Relaxed structures: BeH2O2

In BeH2O2, one Be atom in 8 was replaced by B or Au. All runs used one cell of 40 atoms, in which the atoms and the lattice relaxed.

BeH2O2 (P212121), relaxed in r2SCAN:
{"group": "P2_12_12_1", "cell": {"a": 4.507, "b": 4.634, "c": 6.958}, "sites": [["Be", "4a", 0.0376, 0.1989, 0.1265], ["H", "4a", 0.1446, 0.0789, 0.7821], ["H", "4a", 0.2273, 0.4072, 0.5704], ["O", "4a", 0.1571, 0.9054, 0.2272], ["O", "4a", 0.1805, 0.6103, 0.5517]]}

BeH2O2 (P212121), relaxed in PBEsol:
{"group": "P2_12_12_1", "cell": {"a": 4.433, "b": 4.597, "c": 6.939}, "sites": [["Be", "4a", 0.0464, 0.1861, 0.1267], ["H", "4a", 0.1383, 0.0997, 0.789], ["H", "4a", 0.225, 0.4074, 0.5875], ["O", "4a", 0.1607, 0.8838, 0.2236], ["O", "4a", 0.1653, 0.6135, 0.5611]]}

B substituting for Be in BeH2O2 (P212121), 1 in 8, relaxed in r2SCAN (doubtful):
40
Lattice="-4.6041 4.6692 0.0452 -4.622 -4.6862 0.011 4.5685 0.0343 6.9755" pbc="T T T"
O -3.379 -2.921 0.291
O -3.146 1.808 0.34
H -3.375 2.75 0.267
H -3.477 -1.956 0.437
B -4.521 -3.65 0.892
Be -4.465 0.989 0.911
H -1.596 2.019 1.466
H -1.597 -2.585 1.602
O -3.908 -0.365 1.627
O 0.614 -0.13 1.628
O -5.274 -2.699 1.749
H -7.668 -0.083 1.931
O -5.259 2.065 1.869
H -3.002 -0.277 1.975
Be -4.733 -1.353 2.627
Be -0.193 -1.289 2.621
O -6.04 -0.573 3.201
O -1.481 -0.5 3.194
H -5.837 0.379 3.192
H -1.294 0.447 3.289
O -3.729 -1.865 3.784
H -3.585 1.969 3.812
O -3.744 2.928 3.798
H -3.575 -2.818 3.896
Be -2.477 -1.02 4.39
Be -2.443 3.692 4.406
H -0.705 -2.063 5.055
O -3.045 0.313 5.128
O 1.653 0.371 5.12
H -0.764 2.586 5.201
O -1.61 -1.986 5.399
H -3.978 0.219 5.368
H 0.737 0.27 5.432
O -1.7 2.676 5.45
Be -2.245 1.313 6.122
Be 2.422 1.391 6.112
H -1.092 -0.415 6.654
H 3.61 -0.403 6.809
O -0.982 0.543 6.766
O 3.731 0.569 6.82

Au substituting for Be in BeH2O2 (P212121), 1 in 8, spin-polarized, relaxed in r2SCAN:
40
Lattice="-4.5718 4.9145 -0.108 -4.5535 -4.8972 -0.0008 4.6479 -0.091 7.153" pbc="T T T"
O -3.144 1.831 0.182
H -3.301 2.785 0.234
O -2.857 -2.821 0.35
H -3.285 -1.959 0.262
Be -4.396 1.061 0.853
H -1.748 2.484 1.316
Au -4.412 -3.959 1.459
H -1.547 -2.706 1.514
O -5.372 -2.202 1.5
O -3.571 4.061 1.619
O -3.812 -0.18 1.694
O -5.266 2.032 1.852
H -2.899 -0.109 1.996
H -2.732 4.238 2.106
Be -4.726 -1.159 2.575
Be -0.046 -1.674 2.753
O -1.247 -0.636 3.302
O -6.026 -0.479 3.258
H -5.945 0.483 3.288
H -3.53 -2.741 3.633
O -3.74 -1.804 3.739
H -0.857 0.165 3.674
O -3.666 2.804 3.881
H -3.44 1.869 4.001
Be -2.431 -1.09 4.444
Be -2.447 3.757 4.44
H -0.596 2.729 4.947
H -0.75 -2.272 5.079
O 1.493 0.177 5.212
O -2.87 0.292 5.208
O -1.691 -2.252 5.308
O -1.504 2.678 5.29
H -3.805 0.308 5.543
H 0.624 0.138 5.647
Be -1.98 1.343 6.118
Be 2.432 1.252 6.06
O -0.781 -4.474 6.38
H 3.561 -0.519 6.396
O -0.761 0.455 6.788
H -1.046 -0.464 6.873

Au substituting for Be in BeH2O2 (P212121), 1 in 8, spin-polarized, relaxed in PBEsol:
40
Lattice="-4.5315 4.884 -0.0933 -4.4746 -4.8304 0.0169 4.563 -0.1115 7.0767" pbc="T T T"
O -3.049 1.785 0.272
O -2.719 -2.777 0.462
H -3.128 -1.879 0.546
H -3.281 2.741 0.45
Be -4.303 0.931 0.853
H -1.788 2.231 1.229
Au 0.161 0.798 1.423
H -6.058 2.025 1.411
O -5.358 -2.368 1.616
O -3.727 -0.387 1.599
O -3.547 3.885 1.588
O -5.204 1.834 1.926
H -2.835 -0.281 2.005
H -2.683 4.062 2.095
Be -4.697 -1.267 2.567
Be -0.089 -1.753 2.744
H -5.831 0.508 2.98
O -1.348 -0.697 3.186
O -5.979 -0.461 3.153
H -0.955 0.174 3.407
O -3.755 -1.813 3.837
H -3.518 -2.77 3.871
O -3.72 2.86 3.967
H -3.431 1.927 4.157
Be -2.456 -0.987 4.449
Be -2.478 3.868 4.391
H -0.625 2.847 4.878
O 1.457 0.395 5.043
H -0.703 -2.059 5.067
O -2.883 0.46 5.108
O -1.519 2.848 5.321
O -1.627 -2.003 5.429
H 0.59 0.346 5.533
H -3.835 0.457 5.501
Be 2.421 1.354 6.006
Be -1.958 1.449 6.08
H 3.501 -0.487 6.208
O -0.725 -4.362 6.276
H -1.041 -0.464 6.536
O -0.727 0.468 6.633
